Computed properties of ScTaGa2 (Pmmm)

This crystal was modelled from ScNbGa2 (Pmmm; itself made from TiAl by substitution) by replacing Nb by Ta.

Method
The geometry is from PBEsol (VASP, 500 eV cutoff) under symmetry constraints. Single-point runs followed with SCAN (VASP). Values from the machine-learned potential MACE-MPA-0 and RPBE (GPAW) follow a separate relaxation.

Computing times, on virtual CPUs of a shared server
Method | k-points | One run
PBEsol (VASP) | 12×9×6 | not given
RPBE (GPAW) | 12×9×6 | 2.6 min on 2 CPUs
SCAN (VASP) | 12×9×6 | not given
MACE-MPA-0 | n/a | under 1 s on 1 CPU
One run is the wall time to compute the 4-atom cell from scratch, at fixed geometry with those k-points, plus any analysis of its bands, orbitals and charges, which differs between methods.

A machine-learned potential finds that this structure, once disturbed, distorts and gains at least 10 meV per atom. The density of states is a broadened average over interpolated bands, and can be 20% or more from the value at the Fermi level itself. The Fermi velocity is from interpolated bands, which at times puts it 10 to 20% too low.

Structure
data_ScTaGa2
_symmetry_space_group_name_H-M 'Pmmm'
_symmetry_Int_Tables_number 47
_cell_length_a 2.907
_cell_length_b 3.95
_cell_length_c 5.854
_cell_angle_alpha 90
_cell_angle_beta 90
_cell_angle_gamma 90
loop_
_atom_site_label
_atom_site_fract_x
_atom_site_fract_y
_atom_site_fract_z
Sc1 0.5 0.5 0
Ga1 0 0 0.264
Ta1 0.5 0.5 0.5

Stability
At 0 K, MACE-MPA-0 finds it unstable, with imaginary vibration in a supercell of 64 atoms (down to 31i cm⁻¹).

Properties
Property | Method and value
Formation energy (eV/atom) | PBEsol gives −0.373, MACE-MPA-0 gives −0.351, RPBE gives −0.296
Volume per atom (Å³) | PBEsol gives 16.81, MACE-MPA-0 gives 17.25, RPBE gives 17.99
Bulk modulus (GPa) | MACE-MPA-0 gives 122
Density of states at E_F (states/eV per atom) | PBEsol gives 0.62, SCAN gives 0.55, RPBE gives 0.65
Mean Fermi velocity (10⁵ m/s) | PBEsol gives 4.2, SCAN gives 4.6, RPBE gives 4.0

It has no band gap in PBEsol, and the states at the Fermi level are mainly Sc d and Ta d.